Crystal record: CaCdSn2 (P4/mmm)

CaCdSn2 was modelled from CaZnSn2 (P4/mmm; itself made from CaSn3 by substitution) by replacing Zn by Cd.

Structure relaxed by PBE in the program VASP. Relaxed separately: the machine-learned potential PET-OMat-S.

Computing times, on virtual CPUs of a shared server
Method | k-points | One run
PBE (VASP) | 8×8×8 | 1.8 min on 1 CPU
LAK (VASP) | 8×8×8 | 7.4 min on 2 CPUs
PET-OMat-S | n/a | under 1 s on 1 CPU
One run is the wall time to compute the 4-atom cell from scratch, at fixed geometry with those k-points, plus any analysis of its bands, orbitals and charges, which differs between methods.

The density of states is a broadened average over interpolated bands, and can be 20% or more from the value at the Fermi level itself. The Fermi velocity is from interpolated bands, which at times puts it 10 to 20% too low.

The crystal is tetragonal (P4/mmm). Its primitive cell in JSON:
{"lattice_angstrom": [[4.784, 0.0, 0.0], [0.0, 4.784, 0.0], [0.0, 0.0, 4.5949]], "species": ["Ca", "Cd", "Sn", "Sn"], "fractional": [[0.0, 0.0, 0.0], [0.5, 0.5, 0.0], [0.5, 0.0, 0.5], [0.0, 0.5, 0.5]]}

At 0 K, PET-OMat-S finds no imaginary vibration in a supercell of 32 atoms.

Property | PBE | PET-OMat-S
Formation energy (eV/atom) | −0.363 | −0.387
Volume per atom (Å³) | 26.29 | 26.30
Bulk modulus (GPa) | n/a | 41
Density of states at E_F (states/eV per atom) | 0.45 | n/a
Mean Fermi velocity (10⁵ m/s) | 7.0 | n/a

It has no band gap in PBE. With 10×10×10 k-points in place of 8×8×8, PBE gives a mean Fermi velocity of 7.8 × 10⁵ m/s.